Relaxed structures: Al2B2N3P

In Al2B2N3P at 2 GPa, every Al atom was replaced by Ga or In. Each began in the structure of Al2B2N3P, and the atoms and the lattice relaxed at 2 GPa within its symmetry.

Ga2B2N3P (Pmm2), at 2 GPa, relaxed in rev-vdW-DF2 (VASP):
{"group": "Pmm2", "cell": {"a": 3.018, "b": 6.174, "c": 5.368}, "sites": [["B", "1b", 0, 0.5, 0.3493], ["B", "1c", 0.5, 0, 0.5321], ["Ga", "1a", 0, 0, 0.0285], ["Ga", "1d", 0.5, 0.5, 0.7774], ["N", "1a", 0, 0, 0.3962], ["N", "1b", 0, 0.5, 0.6059], ["N", "1c", 0.5, 0, 0.807], ["P", "1d", 0.5, 0.5, 0.1703]]}

In2B2N3P (Pmm2), at 2 GPa, relaxed in rev-vdW-DF2 (VASP):
{"group": "Pmm2", "cell": {"a": 3.126, "b": 6.014, "c": 5.828}, "sites": [["B", "1b", 0, 0.5, 0.3325], ["B", "1c", 0.5, 0, 0.5504], ["In", "1a", 0, 0, 0.0558], ["In", "1d", 0.5, 0.5, 0.7696], ["N", "1a", 0, 0, 0.4287], ["N", "1b", 0, 0.5, 0.565], ["N", "1c", 0.5, 0, 0.7984], ["P", "1d", 0.5, 0.5, 0.1663]]}
